CaMn2As2O8 (R-3)

The starting structure is that of BaNi2As2O8 (R-3), with Ni replaced by Mn, and Ba replaced by Ca.

VASP relaxed the atoms and the lattice in PBE+U, with PBE PAW potentials (O, Ca_pv, Mn_pv, As), a 520 eV cutoff, Gaussian smearing of 0.05 eV, U = 3.9 eV on Mn d and 5×5×5 k-points along the computed cell's own vectors. r2SCAN was run once at that geometry, with no U, from the same starting spins. The spins are collinear and spin–orbit coupling is left out, so no moment has an orbital part. An atom's moment is the part within a sphere round it, so the atoms' moments needn't add up to the cell's. In a test, such moments on V to Ni lay typically 0.2 to 0.4 μB from measured ordered moments. In a test, a search of spin orders like the one below ended with antiparallel spins for three in four known antiferromagnets, and with parallel ones for seven in eight ferromagnets.

Computing times, on virtual CPUs of a shared Intel Xeon server
Method | k-points | Work | Runs | Total CPU time
PBE+U (VASP) | 5×5×5 | 1 cell of 13 atoms, relaxed | 8 | 2.1 h
r2SCAN (VASP) | 5×5×5 | 1 cell of 13 atoms, fixed geometry | 1 | 16 min
A total includes any relaxation, mostly from another method's geometry, and further runs for band edges, spin states, other properties or references, whose cells and meshes can differ.

A machine-learned potential finds that the relaxed structure, once disturbed, distorts and gains about 64 meV per atom or more. The atoms moved far, or the cell changed much in shape, as it relaxed. So its bonds may not be those of the starting structure. The PBE+U formation energy is against the pure elements, each relaxed by the same method but with no U on Mn. It includes the fitted corrections of Wang et al. (2021) that the Materials Project uses: −0.687 eV for each O and −1.668 eV for each Mn. In a test on known compounds, such values lay typically 0.05 eV per atom from measured enthalpies, and over 0.18 in one case of ten. It doesn't show whether the crystal is stable against other compounds.

The crystal is trigonal (R-3). Its 13-atom cell in fractional coordinates:
a, b, c = 5.336, 5.336, 7.082 Å; α, β, γ = 112.13°, 90°, 60°
O 0.1788 0.6424 0.4635
O 0.8212 0.3576 0.5365
O 0.277 0.0544 0.1858
O 0.8686 0.8544 0.1858
O 0.6686 0.4628 0.1858
O 0.723 0.9456 0.8142
O 0.1314 0.1456 0.8142
O 0.3314 0.5372 0.8142
Ca 0.5 0 0.5
Mn 0.6967 0.6065 0.9098
Mn 0.3033 0.3935 0.0902
As 0.9094 0.1812 0.2718
As 0.0906 0.8188 0.7282

Spin moments in μB, in the same order of atoms:
PBE+U: −0.01 0.01 0.00 0.00 0.00 0.00 0.00 0.00 0.00 4.65 −4.65 0.01 −0.01
r2SCAN: −0.01 0.01 −0.01 −0.01 −0.01 0.01 0.01 0.01 0.00 4.58 −4.58 0.01 −0.01

Net spin moment of the 13-atom cell: PBE+U gives 0.00 μB, r2SCAN gives 0.00 μB
Formation energy: PBE+U gives −2.115 eV/atom
Volume: PBE+U gives 12.10 Å³ per atom

In PBE+U the state given has antiparallel spins that cancel, and a gap at the computed k-points. Its spins started with sizes of 5 μB on Mn. The crystal was first relaxed from a start with parallel spins, and two other patterns of signs were then tried at that geometry. The lower lay 12 meV per atom of Mn below the first state, so it was relaxed in its turn and is the one given. The first had parallel spins, with a net moment of 10.00 μB for this cell. An order that wasn't tried may lie lower. The relaxation kept the symmetry of the atoms and their starting spins. Any distortions of under 0.02 Å were then averaged out.